Relaxed structures: Ag3Zn3Sn2

In Ag3Zn3Sn2, every Sn atom was replaced by Si, Ga, Ge or Pb. Each began in the structure of Ag3Zn3Sn2, and the atoms and the lattice relaxed within its symmetry.

Ag3Zn3Sn2 (Pmm2), relaxed in r2SCAN:
{"group": "Pmm2", "cell": {"a": 4.423, "b": 5.874, "c": 5.763}, "sites": [["Ag", "1b", 0, 0.5, 0.7192], ["Ag", "2h", 0.5, 0.2438, 0.8677], ["Sn", "1a", 0, 0, 0.6188], ["Sn", "1d", 0.5, 0.5, 0.3671], ["Zn", "1c", 0.5, 0, 0.2676], ["Zn", "2g", 0, 0.2481, 0.146]]}

Ag3Zn3Sn2 (Pmm2), relaxed in PBE:
{"group": "Pmm2", "cell": {"a": 4.494, "b": 5.924, "c": 5.855}, "sites": [["Ag", "1b", 0, 0.5, 0.7235], ["Ag", "2h", 0.5, 0.2437, 0.8669], ["Sn", "1a", 0, 0, 0.6131], ["Sn", "1d", 0.5, 0.5, 0.3805], ["Zn", "1c", 0.5, 0, 0.2647], ["Zn", "2g", 0, 0.2515, 0.1422]]}

Ag3Zn3Si2 (Pmm2), relaxed in PBE:
{"group": "Pmm2", "cell": {"a": 4.623, "b": 5.786, "c": 4.878}, "sites": [["Ag", "1b", 0, 0.5, 0.6431], ["Ag", "2h", 0.5, 0.2467, 0.8507], ["Si", "1a", 0, 0, 0.6576], ["Si", "1d", 0.5, 0.5, 0.3263], ["Zn", "1c", 0.5, 0, 0.3475], ["Zn", "2g", 0, 0.2459, 0.1621]]}

Ag3Zn3Ga2 (Pmm2), relaxed in PBE:
{"group": "Pmm2", "cell": {"a": 4.927, "b": 5.654, "c": 4.806}, "sites": [["Ag", "1b", 0, 0.5, 0.6602], ["Ag", "2h", 0.5, 0.2473, 0.8432], ["Ga", "1a", 0, 0, 0.6567], ["Ga", "1d", 0.5, 0.5, 0.3366], ["Zn", "1c", 0.5, 0, 0.3389], ["Zn", "2g", 0, 0.2494, 0.1606]]}

Ag3Zn3Pb2 (Pmm2), relaxed in PBE:
{"group": "Pmm2", "cell": {"a": 4.524, "b": 5.889, "c": 6.289}, "sites": [["Ag", "1b", 0, 0.5, 0.7552], ["Ag", "2h", 0.5, 0.2463, 0.8787], ["Pb", "1a", 0, 0, 0.5926], ["Pb", "1d", 0.5, 0.5, 0.4041], ["Zn", "1c", 0.5, 0, 0.2405], ["Zn", "2g", 0, 0.2422, 0.1251]]}

Ag3Zn3Pb2 (Pmm2), held on the lattice of Ag3Zn3Sn2, relaxed in r2SCAN:
{"group": "Pmm2", "cell": {"a": 4.42, "b": 5.866, "c": 5.776}, "sites": [["Ag", "1b", 0, 0.5, 0.7437], ["Ag", "2h", 0.5, 0.2466, 0.8726], ["Pb", "1a", 0, 0, 0.6068], ["Pb", "1d", 0.5, 0.5, 0.3808], ["Zn", "1c", 0.5, 0, 0.2539], ["Zn", "2g", 0, 0.2389, 0.1347]]}

Ag3Zn3Pb2 (Pmm2), held on the lattice of Ag3Zn3Sn2, relaxed in PBE:
{"group": "Pmm2", "cell": {"a": 4.499, "b": 5.927, "c": 5.843}, "sites": [["Ag", "1b", 0, 0.5, 0.7433], ["Ag", "2h", 0.5, 0.2475, 0.8733], ["Pb", "1a", 0, 0, 0.607], ["Pb", "1d", 0.5, 0.5, 0.3857], ["Zn", "1c", 0.5, 0, 0.2539], ["Zn", "2g", 0, 0.2397, 0.1317]]}
